Relaxed structures: VCo2Sn

In VCo2Sn, one Sn atom in 8 was replaced by Sb or Bi. All runs used one cell of 32 atoms, in which the atoms and the lattice relaxed.

Sb substituting for Sn in VCo2Sn (Fm-3m), 1 in 8, spin-polarized, relaxed in PBEsol:
{"group": "Fm-3m", "cell": {"a": 11.876}, "sites": [["Co", "32f", 0.1238, 0.1238, 0.1238], ["Co", "32f", 0.1251, 0.1251, 0.3749], ["Sb", "4a", 0, 0, 0], ["Sn", "4b", 0, 0, 0.5], ["Sn", "24d", 0, 0.25, 0.25], ["V", "8c", 0.25, 0.25, 0.25], ["V", "24e", 0, 0, 0.2514]]}

Bi substituting for Sn in VCo2Sn (Fm-3m), 1 in 8, spin-polarized, relaxed in PBEsol:
{"group": "Fm-3m", "cell": {"a": 11.911}, "sites": [["Bi", "4a", 0, 0, 0], ["Co", "32f", 0.1255, 0.1255, 0.3745], ["Co", "32f", 0.1268, 0.1268, 0.1268], ["Sn", "4b", 0, 0, 0.5], ["Sn", "24d", 0, 0.25, 0.25], ["V", "8c", 0.25, 0.25, 0.25], ["V", "24e", 0, 0, 0.2535]]}
